Computed properties of W4IrPt3 (Fmm2)

This crystal was modelled from WIr (Pmma) by replacing 75% of the Ir by Ru in an ordered pattern, then replacing Ru by Pt.

How was it computed?
We optimised the atoms and lattice with plane-wave r2SCAN in VASP, keeping the symmetry. We then ran AM05 (VASP) on the result. For comparison we relaxed it with PBEsol (Quantum ESPRESSO) and the machine-learned potential PET-OMat-S.

Computing times, on virtual CPUs of a shared AMD EPYC server
Method | k-points | One run
r2SCAN (VASP) | 9×9×9 | not given
r2SCAN (GPAW) | 9×9×9 | 7.5 min on 8 CPUs
PBEsol (Quantum ESPRESSO) | 9×9×9 | not given
AM05 (VASP) | 9×9×9 | not given
SCAN (VASP) | 9×9×9 | not given
PET-OMat-S | n/a | under 1 s on 1 CPU
One run is the wall time to compute the 8-atom cell from scratch, at fixed geometry with those k-points, plus any analysis of its bands, orbitals and charges, which differs between methods.

The density of states is a broadened average over interpolated bands, and can be 20% or more from the value at the Fermi level itself.

Where are the atoms?
Orthorhombic, Fmm2 (No. 42), with a = 5.495 Å, b = 8.961 Å, c = 9.874 Å
W 8b (1/4, 1/4, 0.458), 8d (0.250, 0, 0.292)
Pt 8c (0, 0.251, 0.208), 4a (0, 0, 0.043)
Ir 4a (0, 0, 0.540)

What does the calculation predict?
Property | Method and value
Formation energy (eV/atom) | r2SCAN gives −0.262, PBEsol gives −0.293, PET-OMat-S gives −0.267
Volume per atom (Å³) | r2SCAN gives 15.19, PBEsol gives 14.93, PET-OMat-S gives 15.45
Bulk modulus (GPa) | PET-OMat-S gives 292
Density of states at E_F (states/eV per atom) | r2SCAN gives 0.50, PBEsol gives 0.56, AM05 gives 0.57

It has no band gap in r2SCAN, and the states at the Fermi level are mainly W d and Pt d.

What is known of its stability?
At 0 K, PET-OMat-S finds no imaginary vibration in a supercell of 64 atoms.